Computed properties of La2YNi9 (R-3m)

The starting structure is a calculated one from the Open Quantum Materials Database.

The geometry is from r2SCAN (VASP, 450 eV cutoff) under symmetry constraints. Single-point runs followed with the hybrid HSE06 (VASP). Values from PBEsol (VASP) and the machine-learned potential PET-OMat-S follow a separate relaxation.

Computing times, on virtual CPUs of a shared Intel Xeon server
Method | k-points | One run
r2SCAN (VASP) | 7×7×7 | not given
r2SCAN (GPAW) | 7×7×7 | 2.1 h on 8 CPUs
PBEsol (VASP) | 7×7×7 | not given
OFR2 (VASP) | 7×7×7 | not given
HSE06 (VASP) | 6×6×6 | not given
PET-OMat-S | n/a | under 1 s on 1 CPU
One run is the wall time to compute the 12-atom cell from scratch, at fixed geometry with those k-points, plus any analysis of its bands, orbitals and charges, which differs between methods. HSE06 (VASP) takes its exact exchange from every second k-point along each axis.

The properties listed below are for a state with no moment on Ni. HSE06 tends to make a metal's bands too wide and its moments too large, so a GGA is often nearer to measurement. The density of states is a broadened average over interpolated bands, and can be 20% or more from the value at the Fermi level itself. The k-mesh alone can make changes of about 3% in the density of states, so its trend here is hardly resolved.

Property | r2SCAN | HSE06 | PBEsol | PET-OMat-S
Formation energy (eV/atom) | −0.299 | n/a | −0.349 | −0.344
Volume per atom (Å³) | 14.67 | n/a | 14.33 | 14.92
Bulk modulus (GPa) | n/a | n/a | n/a | 118
Density of states within 0.4 eV of E_F (states/eV per atom) | 0.93 | 0.50 | 0.96 | n/a

It has no band gap in r2SCAN, and the states at the Fermi level are mainly Ni d. It has none in HSE06 either.

At 0 K, PET-OMat-S finds no imaginary vibration in a supercell of 48 atoms.

The crystal is trigonal (R-3m). Its primitive cell in POSCAR format:
La2YNi9
1.0
0 -4.2786 2.4702
0 0 4.9405
-8.3281 -1.4262 -2.4702
Ni Y La
9 1 2
Direct
0.5 0 0.5
0.3325 0.3349 0.0024
0.6675 0.6651 0.9976
0.0803 0.3417 0.7638
0.9197 0.6583 0.2362
0.5779 0.3417 0.7638
0.4221 0.6583 0.2362
0.5779 0.8441 0.7638
0.4221 0.1559 0.2362
0 0 0
0.1373 0.7253 0.588
0.8627 0.2747 0.412